Relaxed structures: Ti3Ta2NbRu6

One point defect at a time was put into Ti3Ta2NbRu6: Nb-on-Ti antisite (site 1 of 3); Ru vacancy (next to 2 Nb and 6 Ti); Ta vacancy (next to 8 Ru, 4 Ta and 2 Ti). The perfect cell has 24 atoms. Its lattice was held, and the atoms relaxed.

Ti3Ta2NbRu6 (P4mm), relaxed in PBEsol:
{"group": "P4mm", "cell": {"a": 4.358, "c": 9.353}, "sites": [["Nb", "1b", 0.5, 0.5, 0.9948], ["Ru", "2c", 0, 0.5, 0.1629], ["Ru", "2c", 0, 0.5, 0.5073], ["Ru", "2c", 0, 0.5, 0.8299], ["Ta", "1a", 0, 0, 0.3351], ["Ta", "1b", 0.5, 0.5, 0.3363], ["Ti", "1a", 0, 0, 0.6697], ["Ti", "1a", 0, 0, 0.9957], ["Ti", "1b", 0.5, 0.5, 0.6684]]}

A neutral Nb-on-Ti antisite (site 1 of 3) in Ti3Ta2NbRu6 (P4mm), 24-atom cell, relaxed in r2SCAN:
{"group": "I4mm", "cell": {"a": 6.211, "c": 18.745}, "sites": [["Nb", "2a", 0, 0, 0.3345], ["Nb", "2a", 0, 0, 0.4972], ["Nb", "2a", 0, 0, 0.9988], ["Ru", "8c", 0.2467, 0.2467, 0.7521], ["Ru", "8c", 0.247, 0.247, 0.9157], ["Ru", "8c", 0.2493, 0.2493, 0.0823], ["Ta", "2a", 0, 0, 0.1687], ["Ta", "2a", 0, 0, 0.6661], ["Ta", "4b", 0, 0.5, 0.1672], ["Ti", "2a", 0, 0, 0.8341], ["Ti", "4b", 0, 0.5, 0.3349], ["Ti", "4b", 0, 0.5, 0.4981]]}

A neutral Nb-on-Ti antisite (site 1 of 3) in Ti3Ta2NbRu6 (P4mm), 24-atom cell, relaxed in PBEsol:
{"group": "I4mm", "cell": {"a": 6.163, "c": 18.707}, "sites": [["Nb", "2a", 0, 0, 0.3343], ["Nb", "2a", 0, 0, 0.4972], ["Nb", "2a", 0, 0, 0.9987], ["Ru", "8c", 0.2465, 0.2465, 0.7532], ["Ru", "8c", 0.2472, 0.2472, 0.9156], ["Ru", "8c", 0.2494, 0.2494, 0.0813], ["Ta", "2a", 0, 0, 0.1686], ["Ta", "2a", 0, 0, 0.6663], ["Ta", "4b", 0, 0.5, 0.1672], ["Ti", "2a", 0, 0, 0.8343], ["Ti", "4b", 0, 0.5, 0.3348], ["Ti", "4b", 0, 0.5, 0.4981]]}

A neutral Ru vacancy (next to 2 Nb and 6 Ti) in Ti3Ta2NbRu6 (P4mm), 24-atom cell, relaxed in r2SCAN:
23
Lattice="-4.3917 -4.3917 0 4.3917 -4.3917 0 0 4.3917 9.3724" pbc="T T T"
Ru 0 -6.588 1.501
Ru -2.196 -4.392 1.561
Ru 2.196 -4.392 1.561
Ru 0 -2.196 1.589
Ta 0 -4.389 3.146
Ta -2.2 -2.196 3.138
Ta 2.2 -2.196 3.138
Ta 0 -0.003 3.146
Ru 0 -2.196 4.749
Ru -2.196 0 4.722
Ru 2.196 0 4.722
Ru 0 2.196 4.686
Ti 0 -4.438 6.306
Ti -2.254 -2.196 6.323
Ti 2.254 -2.196 6.323
Ti 0 0.046 6.306
Ru 0 -2.196 7.785
Ru -2.196 0 7.79
Ru 2.196 0 7.79
Ti -2.221 -2.196 9.308
Ti 2.221 -2.196 9.308
Nb 0 0.082 9.27
Nb 0 4.31 9.27

A neutral Ru vacancy (next to 2 Nb and 6 Ti) in Ti3Ta2NbRu6 (P4mm), 24-atom cell, relaxed in PBEsol:
23
Lattice="-4.3582 -4.3582 0 4.3582 -4.3582 0 0 4.3582 9.3534" pbc="T T T"
Ru 0 -6.537 1.471
Ru -2.179 -4.358 1.542
Ru 2.179 -4.358 1.542
Ru 0 -2.179 1.584
Ta 0 -4.356 3.141
Ta -2.185 -2.179 3.133
Ta 2.185 -2.179 3.133
Ta 0 -0.002 3.141
Ru -2.179 0 4.729
Ru 2.179 0 4.729
Ru 0 2.179 4.685
Ru 0 -2.179 4.757
Ti 0 -4.405 6.293
Ti -2.236 -2.179 6.309
Ti 2.236 -2.179 6.309
Ti 0 0.047 6.293
Ru 0 -2.179 7.768
Ru -2.179 0 7.773
Ru 2.179 0 7.773
Ti -2.207 -2.179 9.287
Ti 2.207 -2.179 9.287
Nb 0 0.081 9.254
Nb 0 4.277 9.254

A neutral Ta vacancy (next to 8 Ru, 4 Ta and 2 Ti) in Ti3Ta2NbRu6 (P4mm), 24-atom cell, relaxed in r2SCAN:
{"group": "I4mm", "cell": {"a": 6.211, "c": 18.745}, "sites": [["Nb", "4b", 0, 0.5, 0.4992], ["Ru", "8c", 0.2496, 0.2496, 0.5833], ["Ru", "8c", 0.2497, 0.2497, 0.751], ["Ru", "8c", 0.25, 0.25, 0.4156], ["Ta", "2a", 0, 0, 0.1674], ["Ta", "4b", 0, 0.5, 0.1683], ["Ti", "2a", 0, 0, 0.0003], ["Ti", "2a", 0, 0, 0.3323], ["Ti", "2a", 0, 0, 0.5015], ["Ti", "2a", 0, 0, 0.8304], ["Ti", "4b", 0, 0.5, 0.3328]]}

A neutral Ta vacancy (next to 8 Ru, 4 Ta and 2 Ti) in Ti3Ta2NbRu6 (P4mm), 24-atom cell, relaxed in PBEsol:
{"group": "I4mm", "cell": {"a": 6.163, "c": 18.707}, "sites": [["Nb", "4b", 0, 0.5, 0.4992], ["Ru", "8c", 0.2484, 0.2484, 0.5833], ["Ru", "8c", 0.2487, 0.2487, 0.7512], ["Ru", "8c", 0.25, 0.25, 0.4155], ["Ta", "2a", 0, 0, 0.1674], ["Ta", "4b", 0, 0.5, 0.1682], ["Ti", "2a", 0, 0, 0.0006], ["Ti", "2a", 0, 0, 0.332], ["Ti", "2a", 0, 0, 0.5008], ["Ti", "2a", 0, 0, 0.831], ["Ti", "4b", 0, 0.5, 0.3328]]}
